ZnTaNbN4 (Imma)

ZnTaNbN4 was built from ZnTa2N4 (Fd-3m) by replacing 50% of the Ta by Nb in an ordered pattern.

Method
Structure relaxed by PBEsol in the program VASP. Also run on that structure: the hybrid HSE06 (Quantum ESPRESSO). Relaxed separately: the machine-learned potential MACE-MPA-0.

Computing times, on virtual CPUs of a shared Intel Xeon server
Method | k-points | One run
PBEsol (VASP) | 5×5×5 | not given
r2SCAN (GPAW) | 5×5×5 | 24 min on 8 CPUs
mBEEF (VASP) | 5×5×5 | not given
HSE06 (Quantum ESPRESSO) | 3×3×3 | not given
SCAN0 (VASP) | 3×3×3 | not given
MACE-MPA-0 | n/a | under 1 s on 1 CPU
One run is the wall time to compute the 14-atom cell from scratch, at fixed geometry with those k-points, plus any analysis of its bands, orbitals and charges, which differs between methods. Semilocal runs correct the energies, forces and stresses of SCAN0 (VASP) for a coarse k-mesh, and a single run's time leaves them out.

A machine-learned potential finds that this structure, once disturbed, distorts and gains at least 14 meV per atom.

Structure
The crystal is orthorhombic (Imma). Its primitive cell in fractional coordinates:
a, b, c = 6.148, 6.147, 6.147 Å; α, β, γ = 59.99°, 59.99°, 59.99°
N 0.8849 0.8856 0.8856
N 0.3651 0.3644 0.3644
N 0.906 0.3644 0.3644
N 0.344 0.8856 0.8856
N 0.885 0.8858 0.3442
N 0.365 0.3642 0.9058
N 0.365 0.9058 0.3642
N 0.885 0.3442 0.8858
Zn 0.7501 0.7499 0.7499
Zn 0.4999 0.5001 0.5001
Ta 0.125 0.125 0.125
Ta 0.625 0.125 0.125
Nb 0.125 0.125 0.625
Nb 0.125 0.625 0.125

Properties
Property | Method and value
Band gap (eV) | PBEsol gives 0.03, HSE06 gives 0.65
Formation energy (eV/atom) | PBEsol gives −0.855, MACE-MPA-0 gives −0.737
Volume per atom (Å³) | PBEsol gives 11.73, MACE-MPA-0 gives 12.06
Bulk modulus (GPa) | PBEsol gives 218, MACE-MPA-0 gives 185

The PBEsol gap is so narrow that the bands may be crossed or inverted. SCAN0 typically makes a semiconductor's gap 0.7 eV too wide. The hybrid SCAN0 in the program VASP disagrees on the band gap, giving 1.74 eV. Local-orbital LDA in the program SIESTA disagrees on the formation energy, giving −1.325 eV/atom.

Stability
At 0 K, PBEsol finds it unstable, with imaginary vibration at the zone centre (down to 210i cm⁻¹).